Relaxed structures: CaLa3Te4

The amount of Se in CaLa3Te4 was varied, by putting it in place of one Te atom (next to 3 Ca and 3 La) in cells of 64 and 16 atoms. In each cell the atoms and the lattice relaxed.

CaLa3Te4 (P63/mmc), relaxed in HSE06:
{"group": "P6_3/mmc", "cell": {"a": 4.505, "c": 30.585}, "sites": [["Ca", "2c", "1/3", "2/3", 0.25], ["La", "2a", 0, 0, 0], ["La", "4f", "1/3", "2/3", 0.6224], ["Te", "4e", 0, 0, 0.1872], ["Te", "4f", "1/3", "2/3", 0.0618]]}

CaLa3Te4 (P63/mmc), relaxed in HSE03:
{"group": "P6_3/mmc", "cell": {"a": 4.506, "c": 30.625}, "sites": [["Ca", "2c", "1/3", "2/3", 0.25], ["La", "2a", 0, 0, 0], ["La", "4f", "1/3", "2/3", 0.6225], ["Te", "4e", 0, 0, 0.1872], ["Te", "4f", "1/3", "2/3", 0.0619]]}

Se substituting for Te (next to 3 Ca and 3 La) in CaLa3Te4 (P63/mmc), 3.12% Se, relaxed in r2SCAN:
{"group": "P3m1", "cell": {"a": 9.033, "c": 30.69}, "sites": [["Ca", "1b", "1/3", "2/3", 0.7502], ["Ca", "1c", "2/3", "1/3", 0.2502], ["Ca", "3d", 0.1618, 0.3237, 0.2471], ["Ca", "3d", 0.3332, 0.1666, 0.7503], ["La", "1a", 0, 0, 0.0011], ["La", "1a", 0, 0, 0.4994], ["La", "1b", "1/3", "2/3", 0.1237], ["La", "1b", "1/3", "2/3", 0.376], ["La", "1c", "2/3", "1/3", 0.6228], ["La", "1c", "2/3", "1/3", 0.8774], ["La", "3d", 0.1665, 0.3329, 0.6228], ["La", "3d", 0.1674, 0.3348, 0.8779], ["La", "3d", 0.32, 0.16, 0.1255], ["La", "3d", 0.3345, 0.1672, 0.3757], ["La", "3d", 0.5, 0, 0.4993], ["La", "3d", 0.5003, 0.0007, 0.0011], ["Se", "1a", 0, 0, 0.1869], ["Te", "1a", 0, 0, 0.3109], ["Te", "1a", 0, 0, 0.6877], ["Te", "1a", 0, 0, 0.8133], ["Te", "1b", "1/3", "2/3", 0.5617], ["Te", "1b", "1/3", "2/3", 0.9393], ["Te", "1c", "2/3", "1/3", 0.0659], ["Te", "1c", "2/3", "1/3", 0.437], ["Te", "3d", 0.0001, 0.5001, 0.8129], ["Te", "3d", 0.002, 0.501, 0.3113], ["Te", "3d", 0.1664, 0.3328, 0.4369], ["Te", "3d", 0.1668, 0.3336, 0.0628], ["Te", "3d", 0.3335, 0.1667, 0.5617], ["Te", "3d", 0.3336, 0.1668, 0.9387], ["Te", "3d", 0.5, 0, 0.6875], ["Te", "3d", 0.5004, 0.0007, 0.1874]]}

Se substituting for Te (next to 3 Ca and 3 La) in CaLa3Te4 (P63/mmc), 3.12% Se, relaxed in PBEsol:
{"group": "P3m1", "cell": {"a": 8.888, "c": 30.207}, "sites": [["Ca", "1b", "1/3", "2/3", 0.7502], ["Ca", "1c", "2/3", "1/3", 0.2501], ["Ca", "3d", 0.1614, 0.3228, 0.247], ["Ca", "3d", 0.3331, 0.1666, 0.7503], ["La", "1a", 0, 0, 0.0009], ["La", "1a", 0, 0, 0.4994], ["La", "1b", "1/3", "2/3", 0.1241], ["La", "1b", "1/3", "2/3", 0.3756], ["La", "1c", "2/3", "1/3", 0.6232], ["La", "1c", "2/3", "1/3", 0.8771], ["La", "3d", 0.0001, 0.5001, 0.4993], ["La", "3d", 0.1665, 0.333, 0.6232], ["La", "3d", 0.1673, 0.3347, 0.8775], ["La", "3d", 0.3207, 0.1604, 0.1259], ["La", "3d", 0.3349, 0.1674, 0.3752], ["La", "3d", 0.501, 0.002, 0.0012], ["Se", "1a", 0, 0, 0.187], ["Te", "1a", 0, 0, 0.311], ["Te", "1a", 0, 0, 0.6878], ["Te", "1a", 0, 0, 0.8132], ["Te", "1b", "1/3", "2/3", 0.5618], ["Te", "1b", "1/3", "2/3", 0.9395], ["Te", "1c", "2/3", "1/3", 0.0663], ["Te", "1c", "2/3", "1/3", 0.437], ["Te", "3d", 0.0002, 0.5001, 0.8127], ["Te", "3d", 0.0026, 0.5013, 0.3109], ["Te", "3d", 0.1663, 0.3326, 0.4368], ["Te", "3d", 0.1667, 0.3335, 0.0629], ["Te", "3d", 0.3335, 0.1667, 0.5617], ["Te", "3d", 0.3336, 0.1668, 0.9386], ["Te", "3d", 0.5, 0, 0.6877], ["Te", "3d", 0.5003, 0.0006, 0.1876]]}

Se substituting for Te (next to 3 Ca and 3 La) in CaLa3Te4 (P63/mmc), 3.12% Se, relaxed in HSE06:
{"group": "P3m1", "cell": {"a": 8.991, "c": 30.54}, "sites": [["Ca", "1b", "1/3", "2/3", 0.7502], ["Ca", "1c", "2/3", "1/3", 0.2503], ["Ca", "3d", 0.1618, 0.3236, 0.2471], ["Ca", "3d", 0.333, 0.1665, 0.7502], ["La", "1a", 0, 0, 0.0014], ["La", "1a", 0, 0, 0.4996], ["La", "1b", "1/3", "2/3", 0.1234], ["La", "1b", "1/3", "2/3", 0.3765], ["La", "1c", "2/3", "1/3", 0.6222], ["La", "1c", "2/3", "1/3", 0.8779], ["La", "3d", 0.0017, 0.5008, 0.0009], ["La", "3d", 0.1661, 0.3323, 0.6222], ["La", "3d", 0.1683, 0.3367, 0.8785], ["La", "3d", 0.3178, 0.1589, 0.125], ["La", "3d", 0.3355, 0.1678, 0.3762], ["La", "3d", 0.5006, 0.0011, 0.4993], ["Se", "1a", 0, 0, 0.1872], ["Te", "1a", 0, 0, 0.3114], ["Te", "1a", 0, 0, 0.6875], ["Te", "1a", 0, 0, 0.8139], ["Te", "1b", "1/3", "2/3", 0.5614], ["Te", "1b", "1/3", "2/3", 0.9394], ["Te", "1c", "2/3", "1/3", 0.0657], ["Te", "1c", "2/3", "1/3", 0.4373], ["Te", "3d", 0.0001, 0.5, 0.6871], ["Te", "3d", 0.0025, 0.5012, 0.3115], ["Te", "3d", 0.1663, 0.3326, 0.4371], ["Te", "3d", 0.167, 0.334, 0.0626], ["Te", "3d", 0.3335, 0.1667, 0.5614], ["Te", "3d", 0.3336, 0.1668, 0.939], ["Te", "3d", 0.5001, 0.0001, 0.813], ["Te", "3d", 0.5006, 0.0012, 0.1871]]}

Se substituting for Te (next to 3 Ca and 3 La) in CaLa3Te4 (P63/mmc), 3.12% Se, relaxed in HSE03:
{"group": "P3m1", "cell": {"a": 8.994, "c": 30.578}, "sites": [["Ca", "1b", "1/3", "2/3", 0.7502], ["Ca", "1c", "2/3", "1/3", 0.2503], ["Ca", "3d", 0.1618, 0.3235, 0.2471], ["Ca", "3d", 0.333, 0.1665, 0.7503], ["La", "1a", 0, 0, 0.0013], ["La", "1a", 0, 0, 0.4995], ["La", "1b", "1/3", "2/3", 0.1234], ["La", "1b", "1/3", "2/3", 0.3764], ["La", "1c", "2/3", "1/3", 0.6223], ["La", "1c", "2/3", "1/3", 0.8778], ["La", "3d", 0.0006, 0.5003, 0.001], ["La", "3d", 0.1662, 0.3324, 0.6224], ["La", "3d", 0.1681, 0.3361, 0.8784], ["La", "3d", 0.3185, 0.1592, 0.1251], ["La", "3d", 0.3353, 0.1676, 0.3761], ["La", "3d", 0.5004, 0.0008, 0.4993], ["Se", "1a", 0, 0, 0.1871], ["Te", "1a", 0, 0, 0.3113], ["Te", "1a", 0, 0, 0.6875], ["Te", "1a", 0, 0, 0.8138], ["Te", "1b", "1/3", "2/3", 0.5614], ["Te", "1b", "1/3", "2/3", 0.9395], ["Te", "1c", "2/3", "1/3", 0.0658], ["Te", "1c", "2/3", "1/3", 0.4373], ["Te", "3d", 0, 0.5, 0.6872], ["Te", "3d", 0.0024, 0.5012, 0.3114], ["Te", "3d", 0.1663, 0.3327, 0.4371], ["Te", "3d", 0.167, 0.3339, 0.0626], ["Te", "3d", 0.3335, 0.1667, 0.5614], ["Te", "3d", 0.3335, 0.1668, 0.939], ["Te", "3d", 0.5, 0, 0.813], ["Te", "3d", 0.5005, 0.001, 0.1871]]}

Se substituting for Te (next to 3 Ca and 3 La) in CaLa3Te4 (P63/mmc), 12.5% Se, relaxed in r2SCAN:
16
Lattice="4.481 0 0 -2.2405 3.8806 0 0 0 30.615" pbc="T T T"
La 0 0 0.131
Te 0 2.587 2.086
La 2.24 1.294 4.012
Se 0 0 5.725
Ca 0 2.587 7.418
Te 0 0 9.395
La 2.24 1.294 11.384
Te 0 2.587 13.286
La 0 0 15.223
Te 2.24 1.294 17.157
La 0 2.587 19.056
Te 0 0 21.06
Ca 2.24 1.294 22.991
Te 0 0 24.925
La 0 2.587 26.936
Te 2.24 1.294 28.828

Se substituting for Te (next to 3 Ca and 3 La) in CaLa3Te4 (P63/mmc), 12.5% Se, relaxed in PBEsol:
16
Lattice="4.4078 0 0 -2.2039 3.8172 0 0 0 30.1662" pbc="T T T"
La 0 0 0.136
Te 0 2.545 2.063
La 2.204 1.272 3.969
Se 0 0 5.647
Ca 0 2.545 7.305
Te 0 0 9.246
La 2.204 1.272 11.201
Te 0 2.545 13.085
La 0 0 14.997
Te 2.204 1.272 16.906
La 0 2.545 18.788
Te 0 0 20.757
Ca 2.204 1.272 22.654
Te 0 0 24.555
La 0 2.545 26.531
Te 2.204 1.272 28.406

Se substituting for Te (next to 3 Ca and 3 La) in CaLa3Te4 (P63/mmc), 12.5% Se, relaxed in HSE06:
16
Lattice="4.4586 0 0 -2.2293 3.8612 0 0 0 30.5011" pbc="T T T"
La 0 0 0.124
Te 0 2.574 2.072
La 2.229 1.287 3.987
Se 0 0 5.701
Ca 0 2.574 7.392
Te 0 0 9.368
La 2.229 1.287 11.355
Te 0 2.574 13.243
La 0 0 15.167
Te 2.229 1.287 17.085
La 0 2.574 18.967
Te 0 0 20.973
Ca 2.229 1.287 22.905
Te 0 0 24.839
La 0 2.574 26.855
Te 2.229 1.287 28.726

Se substituting for Te (next to 3 Ca and 3 La) in CaLa3Te4 (P63/mmc), 12.5% Se, relaxed in HSE03:
16
Lattice="4.4603 0 0 -2.2302 3.8628 0 0 0 30.5369" pbc="T T T"
La 0 0 0.126
Te 0 2.575 2.075
La 2.23 1.288 3.992
Se 0 0 5.707
Ca 0 2.575 7.4
Te 0 0 9.377
La 2.23 1.288 11.366
Te 0 2.575 13.258
La 0 0 15.184
Te 2.23 1.288 17.106
La 0 2.575 18.993
Te 0 0 21
Ca 2.23 1.288 22.933
Te 0 0 24.867
La 0 2.575 26.883
Te 2.23 1.288 28.76
